Relaxed structures: Mg2ZnHgTe4

The Mg and Hg atoms of Mg2ZnHgTe4 were arranged in different patterns on the sites that they share. All patterns used one cell of 16 atoms with 6 of these sites, and the atoms and the lattice relaxed.

Mg2ZnHgTe4 (Pm), relaxed in HSE06 (VASP):
{"group": "Pm", "cell": {"a": 6.415, "b": 4.526, "c": 9.052, "beta": 90.04}, "sites": [["Hg", "1b", 0.5031, 0.5, 0.6163], ["Mg", "1a", 0.9992, 0, 0.8774], ["Mg", "1b", 0.4998, 0.5, 0.1309], ["Te", "1a", 0.2376, 0, 0.6177], ["Te", "1a", 0.2459, 0, 0.1336], ["Te", "1b", 0.7479, 0.5, 0.8787], ["Te", "1b", 0.7748, 0.5, 0.3708], ["Zn", "1a", 0.0043, 0, 0.3745]]}

Mg2ZnHgTe4 (Aem2), relaxed in PBEsol (VASP):
{"group": "Aem2", "cell": {"a": 9.01, "b": 8.962, "c": 12.774}, "sites": [["Hg", "4c", 0.2405, 0.25, 0.2506], ["Mg", "4b", 0.5, 0, 0.4994], ["Mg", "4c", 0.2418, 0.25, 0.7507], ["Te", "4c", 0.0025, 0.25, 0.8887], ["Te", "4c", 0.4971, 0.25, 0.8721], ["Te", "8d", 0.2401, 0.0029, 0.6194], ["Zn", "4a", 0, 0, 0.0016]]}

Mg2ZnHgTe4 (Aem2), relaxed in r2SCAN (VASP):
{"group": "Aem2", "cell": {"a": 9.054, "b": 9.017, "c": 12.848}, "sites": [["Hg", "4c", 0.2409, 0.25, 0.2505], ["Mg", "4b", 0.5, 0, 0.4991], ["Mg", "4c", 0.2428, 0.25, 0.7506], ["Te", "4c", 0.0041, 0.25, 0.888], ["Te", "4c", 0.4958, 0.25, 0.8731], ["Te", "8d", 0.2413, 0.0043, 0.6194], ["Zn", "4a", 0, 0, 0.0018]]}

Mg2ZnHgTe4 (Amm2), relaxed in PBEsol (VASP):
{"group": "Amm2", "cell": {"a": 9.038, "b": 8.96, "c": 12.737}, "sites": [["Hg", "4c", 0.2418, 0, 0.5002], ["Mg", "4c", 0.2417, 0, 0.0018], ["Mg", "4e", 0.5, 0.2476, 0.2499], ["Te", "2a", 0, 0, 0.1373], ["Te", "2a", 0, 0, 0.6389], ["Te", "2b", 0.5, 0, 0.1198], ["Te", "2b", 0.5, 0, 0.6243], ["Te", "8f", 0.2399, 0.2467, 0.8692], ["Zn", "4d", 0, 0.2488, 0.2515]]}

Mg2ZnHgTe4 (Amm2), relaxed in r2SCAN (VASP):
{"group": "Amm2", "cell": {"a": 9.079, "b": 9.017, "c": 12.817}, "sites": [["Hg", "4c", 0.2418, 0, 0.5002], ["Mg", "4c", 0.2427, 0, 0.0014], ["Mg", "4e", 0.5, 0.2472, 0.2494], ["Te", "2a", 0, 0, 0.1357], ["Te", "2a", 0, 0, 0.6394], ["Te", "2b", 0.5, 0, 0.1201], ["Te", "2b", 0.5, 0, 0.6259], ["Te", "8f", 0.2412, 0.246, 0.8692], ["Zn", "4d", 0, 0.2479, 0.2518]]}
